FePtZnCu (I-4m2)

FePtZnCu was derived from FePtPdCu (I-4m2) by replacing Pd by Zn.

We optimised the atoms and lattice with plane-wave PBEsol in VASP, keeping the symmetry. For comparison we relaxed it with the machine-learned potential MACE-MPA-0 and vdW-DF2 (VASP).

Computing times, on virtual CPUs of a shared Intel Xeon server
Method | k-points | One run
PBEsol (VASP) | 13×13×13 | not given
vdW-DF2 (VASP) | 13×13×13 | not given
MACE-MPA-0 | n/a | under 1 s on 1 CPU
PBEsol+DMFT (w2dynamics) | 16×16×16 | 6.5 min on 8 CPUs
One run is the wall time to compute the 4-atom cell from scratch, at fixed geometry with those k-points, plus any analysis of its bands, orbitals and charges, which differs between methods. DMFT's k-points and times are for primitive cells, which can have fewer atoms, and one run covers its bands and all the iterations of its loop.

In a related crystal, the magnetocrystalline anisotropy (positive for an easy axis) still moved with levels on about a quarter more k-points along each axis than its usual fine mesh. The anisotropy is the energy with the spins across an axis, as a mean over such directions, less that with them along it. Here that axis is the crystal's main axis of symmetry. It is the spin-orbit part alone, with no dipolar or shape energy, for a perfectly ordered crystal at 0 K, from the magnetic force theorem on a finer k-mesh than the one listed (in the first method, 23×23×23). In tests on 17 metals, PBEsol gave the measured sign for 16, but came within a factor of two for only 10. vdW-DF2 is the second nonlocal van der Waals functional, made for molecules. Bulk FePtZnCu was computed with parallel spins. At its relaxed geometry under PBEsol, the lower of two antiparallel starts ends about 120 meV per magnetic atom higher, and no other order was tried.

Method | Formation energy (eV/atom) | Spin moment per atom (μB) | Volume per atom (Å³) | Magnetocrystalline anisotropy (positive for an easy axis), in meV/atom
PBEsol | −0.144 | 0.73 | 12.86 | −0.351
MACE-MPA-0 | −0.173 | n/a | 13.55 | n/a
vdW-DF2 | −0.116 | 0.73 | 14.75 | n/a

It has no band gap in PBEsol. Dynamical mean-field theory (PBEsol+DMFT in w2dynamics; U = 6.6 eV and J = 0.82 eV on Fe d) describes the paramagnet at 600 K. Such results depend on U and J. The paramagnet is a metal whose carriers scatter strongly off the large moments of Fe, so no mass enhancement is given. It has unscreened d moments of up to 2.4 μB.

At 0 K, MACE-MPA-0 finds no imaginary vibration in a supercell of 32 atoms.

The crystal is tetragonal (I-4m2). Its primitive cell in POSCAR format:
FePtZnCu
1.0
-1.8934 1.8934 3.5857
1.8934 -1.8934 3.5857
1.8934 1.8934 -3.5857
Fe Cu Zn Pt
1 1 1 1
Direct
0 0 0
0.5 0.5 0
0.25 0.75 0.5
0.75 0.25 0.5